Computed properties of Hf3ZrSe8 (P-1)

This crystal was derived from Hf3ZrSe8 (C2/m; itself made from HfSe2 by substitution) by rearranging the Zr and Hf atoms into a pattern of space group P-1.

The geometry is from r2SCAN+D3(BJ) (VASP, 450 eV cutoff) under symmetry constraints. Single-point runs followed with the hybrid HSE06@PBE (GPAW). Values from PBE+D3(BJ) (GPAW) follow a separate relaxation.

Computing times, on virtual CPUs of a shared server
Method | k-points | One run
r2SCAN+D3(BJ) (VASP) | 3×3×3 | not given
r2SCAN+D3(BJ) (GPAW) | 3×3×3 | 38 min on 8 CPUs
PBE+D3(BJ) (GPAW) | 3×3×3 | 9.6 min on 8 CPUs
r2SCAN+rVV10 (VASP) | 3×3×3 | not given
HSE06@PBE (GPAW) | 2×2×2 | 7.7 min on 8 CPUs
One run is the wall time to compute the 24-atom cell from scratch, at fixed geometry with those k-points, plus any analysis of its bands, orbitals and charges, which differs between methods.

The crystal is triclinic, P-1 (No. 2), with a = 7.519 Å, b = 9.727 Å, c = 9.731 Å, α = 79.0°, β = 67.3°, γ = 67.3°. Its sites are Se 2i (0.332, 0.165, 0.416), 2i (0.167, 0.333, 0.083), 2i (0.669, 0.332, 0.080), 2i (0.837, 0.165, 0.416), 2i (0.330, 0.416, 0.669), 2i (0.167, 0.083, 0.833), 2i (0.333, 0.916, 0.167), 2i (0.163, 0.585, 0.333); Zr 2i (0.500, 0.375, 0.375); Hf 2i (0.000, 0.125, 0.125), 2i (0.500, 0.125, 0.125), 2i (0.000, 0.375, 0.375).

Band gap (eV): r2SCAN+D3(BJ) gives 0.74, HSE06@PBE gives 1.22, PBE+D3(BJ) gives 0.18
Formation energy (eV/atom): r2SCAN+D3(BJ) gives −1.567, PBE+D3(BJ) gives −1.338
Volume per atom (Å³): r2SCAN+D3(BJ) gives 25.20, PBE+D3(BJ) gives 24.28
Harmonic-mean electron mass (m_e): r2SCAN+D3(BJ) gives 0.499

In r2SCAN+D3(BJ) the gap is indirect; the valence edge is mainly Se p; the conduction edge is mainly Hf d and Zr d.

At 0 K, the machine-learned potential PET-MAD-S 1.6+D3(BJ) finds no imaginary vibration in a supercell of 48 atoms.